Relaxed structures: SiGe

One point defect at a time was put into SiGe: Si vacancy (next to 1 Ge and 3 Si); Si-on-Ge antisite (next to 3 Ge and 1 Si); Ge vacancy (next to 4 Ge). The perfect cell has 32 atoms. Its lattice was held, and the atoms relaxed.

A neutral Si vacancy (next to 1 Ge and 3 Si) in SiGe (P-6m2), 32-atom cell, relaxed in PBE (GPAW):
{"group": "P3m1", "cell": {"a": 7.906, "c": 13.055}, "sites": [["Ge", "1a", 0, 0, 0.3257], ["Ge", "1a", 0, 0, 0.7032], ["Ge", "1b", "1/3", "2/3", 0.4054], ["Ge", "1b", "1/3", "2/3", 0.5947], ["Ge", "3d", 0.3051, 0.1526, 0.5968], ["Ge", "3d", 0.3267, 0.1633, 0.4047], ["Ge", "3d", 0.5005, 0.001, 0.341], ["Ge", "3d", 0.5037, 0.0073, 0.65], ["Si", "1a", 0, 0, 0.1356], ["Si", "1b", "1/3", "2/3", 0.094], ["Si", "1b", "1/3", "2/3", 0.911], ["Si", "3d", 0.0015, 0.5008, 0.1548], ["Si", "3d", 0.0141, 0.507, 0.8356], ["Si", "3d", 0.343, 0.1715, 0.0924], ["Si", "3d", 0.4366, 0.2183, 0.9181]]}

A neutral Si-on-Ge antisite (next to 3 Ge and 1 Si) in SiGe (P-6m2), 32-atom cell, relaxed in PBE (GPAW):
{"group": "P3m1", "cell": {"a": 7.906, "c": 13.055}, "sites": [["Ge", "1a", 0, 0, 0.3368], ["Ge", "1b", "1/3", "2/3", 0.4044], ["Ge", "1b", "1/3", "2/3", 0.5952], ["Ge", "3d", 0.0003, 0.5001, 0.663], ["Ge", "3d", 0.3287, 0.1644, 0.5967], ["Ge", "3d", 0.3326, 0.1663, 0.4054], ["Ge", "3d", 0.5003, 0.0005, 0.3375], ["Si", "1a", 0, 0, 0.1498], ["Si", "1a", 0, 0, 0.6627], ["Si", "1a", 0, 0, 0.8466], ["Si", "1b", "1/3", "2/3", 0.0921], ["Si", "1b", "1/3", "2/3", 0.9086], ["Si", "3d", 0.0001, 0.5001, 0.85], ["Si", "3d", 0.3327, 0.1663, 0.9076], ["Si", "3d", 0.333, 0.1665, 0.0912], ["Si", "3d", 0.5002, 0.0004, 0.15]]}

A neutral Ge vacancy (next to 4 Ge) in SiGe (P-6m2), 32-atom cell, relaxed in PBE (GPAW):
{"group": "P3m1", "cell": {"a": 7.906, "c": 13.055}, "sites": [["Ge", "1a", 0, 0, 0.3365], ["Ge", "1a", 0, 0, 0.6623], ["Ge", "1b", "1/3", "2/3", 0.4379], ["Ge", "3d", 0.015, 0.5075, 0.6578], ["Ge", "3d", 0.0158, 0.5079, 0.3397], ["Ge", "3d", 0.3331, 0.1665, 0.5933], ["Ge", "3d", 0.3368, 0.1684, 0.4027], ["Si", "1a", 0, 0, 0.1497], ["Si", "1a", 0, 0, 0.8502], ["Si", "1b", "1/3", "2/3", 0.0898], ["Si", "1b", "1/3", "2/3", 0.9064], ["Si", "3d", 0.0022, 0.5011, 0.1507], ["Si", "3d", 0.3332, 0.1666, 0.092], ["Si", "3d", 0.334, 0.167, 0.9075], ["Si", "3d", 0.5003, 0.0006, 0.8467]]}
